Relaxed structures: NpGe3

In NpGe3, every Ge atom was replaced by Si, Ga or Sn. Each began in the structure of NpGe3, and the atoms and the lattice relaxed within its symmetry.

NpGe3 (P4/mmm), spin-polarized, relaxed in BEEF-vdW (VASP):
{"group": "P4/mmm", "cell": {"a": 4.29, "c": 4.215}, "sites": [["Ge", "1c", 0.5, 0.5, 0], ["Ge", "2e", 0, 0.5, 0.5], ["Np", "1a", 0, 0, 0]]}

NpSi3 (P4/mmm), spin-polarized, relaxed in BEEF-vdW (VASP):
{"group": "P4/mmm", "cell": {"a": 4.043, "c": 3.988}, "sites": [["Np", "1a", 0, 0, 0], ["Si", "1c", 0.5, 0.5, 0], ["Si", "2e", 0, 0.5, 0.5]]}

NpGa3 (P4/mmm), spin-polarized, not the ground state, relaxed in PBEsol (our DFT code):
{"group": "P4/mmm", "cell": {"a": 4.182, "c": 4.218}, "sites": [["Ga", "1c", 0.5, 0.5, 0], ["Ga", "2e", 0, 0.5, 0.5], ["Np", "1a", 0, 0, 0]]}

NpGa3 (P4/mmm), spin-polarized, not the ground state, relaxed in BEEF-vdW (VASP):
{"group": "P4/mmm", "cell": {"a": 4.307, "c": 4.322}, "sites": [["Ga", "1c", 0.5, 0.5, 0], ["Ga", "2e", 0, 0.5, 0.5], ["Np", "1a", 0, 0, 0]]}

NpSn3 (P4/mmm), spin-polarized, relaxed in BEEF-vdW (VASP):
{"group": "P4/mmm", "cell": {"a": 4.724, "c": 4.661}, "sites": [["Np", "1a", 0, 0, 0], ["Sn", "1c", 0.5, 0.5, 0], ["Sn", "2e", 0, 0.5, 0.5]]}
